Relaxed structures: TiNbCN

Films of TiNbCN with (110) faces were cut to different thicknesses. Each has the bulk's composition, and bare surfaces. Indices refer to the conventional cell of the ordered crystal (P4/mmm). The in-plane lattice was held at the bulk's, and all atoms relaxed.

The (110) surface of TiNbCN (P4/mmm), 4.4 Å film, relaxed in PBE (Quantum ESPRESSO):
8
Lattice="4.3654 0 0 0 4.3858 0 0 0 15.1935" pbc="T T F"
C 2.183 2.193 6.442
N 0 0 6.547
Nb 2.183 0 6.6
Ti 0 2.193 6.616
Ti 0 0 8.578
N 0 2.193 8.647
Nb 2.183 2.193 8.593
C 2.183 0 8.751

The (110) surface of TiNbCN (P4/mmm), 6.6 Å film, relaxed in PBE (Quantum ESPRESSO):
12
Lattice="4.3654 0 0 0 4.3858 0 0 0 17.387" pbc="T T F"
C 2.183 2.193 6.375
N 0 0 6.5
Nb 2.183 0 6.623
Ti 0 2.193 6.667
Ti 0 0 8.693
C 2.183 0 8.693
N 0 2.193 8.693
Nb 2.183 2.193 8.693
Ti 0 2.193 10.72
Nb 2.183 0 10.764
N 0 0 10.887
C 2.183 2.193 11.012

The (110) surface of TiNbCN (P4/mmm), 8.8 Å film, relaxed in PBE (Quantum ESPRESSO):
16
Lattice="4.3654 0 0 0 4.3858 0 0 0 19.5804" pbc="T T F"
C 2.183 2.193 6.393
N 0 0 6.551
Nb 2.183 0 6.613
Ti 0 2.193 6.679
C 2.183 0 8.631
N 0 2.193 8.673
Nb 2.183 2.193 8.747
Ti 0 0 8.767
Nb 2.183 0 10.834
Ti 0 2.193 10.813
N 0 0 10.908
C 2.183 2.193 10.95
Ti 0 0 12.902
N 0 2.193 13.029
Nb 2.183 2.193 12.967
C 2.183 0 13.188
